Relaxed structures: ZrW2Mo

Hydrostatic pressure was applied to ZrW2Mo. The atoms and the lattice relaxed at each pressure.

ZrW2Mo (P2/m), at 5 GPa, relaxed in PBE (GPAW):
{"group": "P2/m", "cell": {"a": 2.817, "b": 4.558, "c": 5.305, "beta": 100.72}, "sites": [["Mo", "1a", 0, 0, 0], ["W", "2n", 0.2414, 0.5, 0.7554], ["Zr", "1g", 0.5, 0, 0.5]]}

ZrW2Mo (P2/m), at 10 GPa, relaxed in PBE (GPAW):
{"group": "P2/m", "cell": {"a": 2.795, "b": 4.53, "c": 5.271, "beta": 100.66}, "sites": [["Mo", "1a", 0, 0, 0], ["W", "2n", 0.2423, 0.5, 0.7551], ["Zr", "1g", 0.5, 0, 0.5]]}

ZrW2Mo (P2/m), at 20 GPa, relaxed in PBE (GPAW):
{"group": "P2/m", "cell": {"a": 2.757, "b": 4.479, "c": 5.211, "beta": 100.54}, "sites": [["Mo", "1a", 0, 0, 0], ["W", "2n", 0.2438, 0.5, 0.7546], ["Zr", "1g", 0.5, 0, 0.5]]}
